Relaxed structures: SiGe

In SiGe, one Si atom in 16 (next to 4 Si) was replaced by B or Ga. All runs used one cell of 32 atoms, in which the atoms and the lattice relaxed.

B substituting for Si (next to 4 Si) in SiGe (R3m), 1 in 16, relaxed in PBE (VASP):
{"group": "R3m", "cell": {"a": 7.832, "c": 38.566}, "sites": [["B", "3a", 0, 0, 0.8747], ["Ge", "3a", 0, 0, 0.1269], ["Ge", "3a", 0, 0, 0.377], ["Ge", "3a", 0, 0, 0.6226], ["Ge", "3a", 0, 0, 0.6863], ["Ge", "9b", 0.0014, 0.5007, 0.6857], ["Ge", "9b", 0.0075, 0.5038, 0.6216], ["Ge", "9b", 0.1669, 0.3337, 0.7102], ["Ge", "9b", 0.1681, 0.3362, 0.4615], ["Si", "3a", 0, 0, 0.1896], ["Si", "3a", 0, 0, 0.4404], ["Si", "3a", 0, 0, 0.9282], ["Si", "9b", 0.001, 0.5005, 0.439], ["Si", "9b", 0.0018, 0.5009, 0.9349], ["Si", "9b", 0.1685, 0.3369, 0.2074], ["Si", "9b", 0.1823, 0.3646, 0.5245]]}

Ga substituting for Si (next to 4 Si) in SiGe (R3m), 1 in 16, relaxed in PBE (VASP) (doubtful):
{"group": "R3m", "cell": {"a": 7.927, "c": 38.961}, "sites": [["Ga", "3a", 0, 0, 0.8744], ["Ge", "3a", 0, 0, 0.1264], ["Ge", "3a", 0, 0, 0.3767], ["Ge", "3a", 0, 0, 0.6228], ["Ge", "3a", 0, 0, 0.6867], ["Ge", "9b", 0.001, 0.5005, 0.6233], ["Ge", "9b", 0.0026, 0.5013, 0.1265], ["Ge", "9b", 0.1668, 0.3336, 0.71], ["Ge", "9b", 0.1673, 0.3345, 0.0202], ["Si", "3a", 0, 0, 0.1889], ["Si", "3a", 0, 0, 0.438], ["Si", "3a", 0, 0, 0.9359], ["Si", "9b", 0.0005, 0.5003, 0.9352], ["Si", "9b", 0.0007, 0.5003, 0.4388], ["Si", "9b", 0.0021, 0.501, 0.1885], ["Si", "9b", 0.168, 0.3361, 0.2075]]}
